Relaxed structures: YSc2

In YSc2, one Y atom in 9 was replaced by Zr or Hf. All runs used one cell of 27 atoms, in which the atoms and the lattice relaxed.

YSc2 (P-3m1), relaxed in r2SCAN:
{"group": "P-3m1", "cell": {"a": 3.405, "c": 8.233}, "sites": [["Sc", "2d", "1/3", "2/3", 0.6564], ["Y", "1a", 0, 0, 0]]}

YSc2 (P-3m1), relaxed in PBEsol:
{"group": "P-3m1", "cell": {"a": 3.334, "c": 8.06}, "sites": [["Sc", "2d", "1/3", "2/3", 0.6575], ["Y", "1a", 0, 0, 0]]}

YSc2 (P-3m1), relaxed in r2SCAN+D3(BJ):
{"group": "P-3m1", "cell": {"a": 3.379, "c": 8.162}, "sites": [["Sc", "2d", "1/3", "2/3", 0.3434], ["Y", "1a", 0, 0, 0]]}

Zr substituting for Y in YSc2 (P-3m1), 1 in 9, relaxed in r2SCAN:
{"group": "R-3m", "cell": {"a": 10.157, "c": 24.62}, "sites": [["Sc", "18h", 0.1079, 0.2157, 0.8881], ["Sc", "18h", 0.1104, 0.5552, 0.8851], ["Sc", "18h", 0.1111, 0.2221, 0.5521], ["Y", "6c", 0, 0, 0.3326], ["Y", "18f", 0, 0.3273, 0], ["Zr", "3a", 0, 0, 0]]}

Zr substituting for Y in YSc2 (P-3m1), 1 in 9, relaxed in PBEsol:
{"group": "R-3m", "cell": {"a": 9.949, "c": 24.088}, "sites": [["Sc", "18h", 0.1082, 0.2164, 0.8881], ["Sc", "18h", 0.1111, 0.5555, 0.2191], ["Sc", "18h", 0.1111, 0.5555, 0.8858], ["Y", "6c", 0, 0, 0.3332], ["Y", "18f", 0, 0.3282, 0], ["Zr", "3a", 0, 0, 0]]}

Zr substituting for Y in YSc2 (P-3m1), 1 in 9, relaxed in r2SCAN+D3(BJ):
{"group": "R-3m", "cell": {"a": 10.081, "c": 24.406}, "sites": [["Sc", "18h", 0.108, 0.216, 0.8881], ["Sc", "18h", 0.1105, 0.5552, 0.8852], ["Sc", "18h", 0.1111, 0.2221, 0.5522], ["Y", "6c", 0, 0, 0.3326], ["Y", "18f", 0, 0.3276, 0], ["Zr", "3a", 0, 0, 0]]}

Hf substituting for Y in YSc2 (P-3m1), 1 in 9, relaxed in r2SCAN:
{"group": "R-3m", "cell": {"a": 10.151, "c": 24.606}, "sites": [["Hf", "3a", 0, 0, 0], ["Sc", "18h", 0.1076, 0.2152, 0.8886], ["Sc", "18h", 0.1105, 0.5552, 0.8848], ["Sc", "18h", 0.1109, 0.2217, 0.5522], ["Y", "6c", 0, 0, 0.3321], ["Y", "18f", 0, 0.3265, 0]]}

Hf substituting for Y in YSc2 (P-3m1), 1 in 9, relaxed in PBEsol:
{"group": "R-3m", "cell": {"a": 9.943, "c": 24.078}, "sites": [["Hf", "3a", 0, 0, 0], ["Sc", "18h", 0.108, 0.216, 0.8885], ["Sc", "18h", 0.111, 0.2221, 0.219], ["Sc", "18h", 0.1111, 0.5555, 0.2192], ["Y", "6c", 0, 0, 0.333], ["Y", "18f", 0, 0.3275, 0]]}

Hf substituting for Y in YSc2 (P-3m1), 1 in 9, relaxed in r2SCAN+D3(BJ):
{"group": "R-3m", "cell": {"a": 10.074, "c": 24.4}, "sites": [["Hf", "3a", 0, 0, 0], ["Sc", "18h", 0.1078, 0.2156, 0.8886], ["Sc", "18h", 0.1105, 0.5553, 0.8849], ["Sc", "18h", 0.1109, 0.2217, 0.5523], ["Y", "6c", 0, 0, 0.332], ["Y", "18f", 0, 0.3268, 0]]}
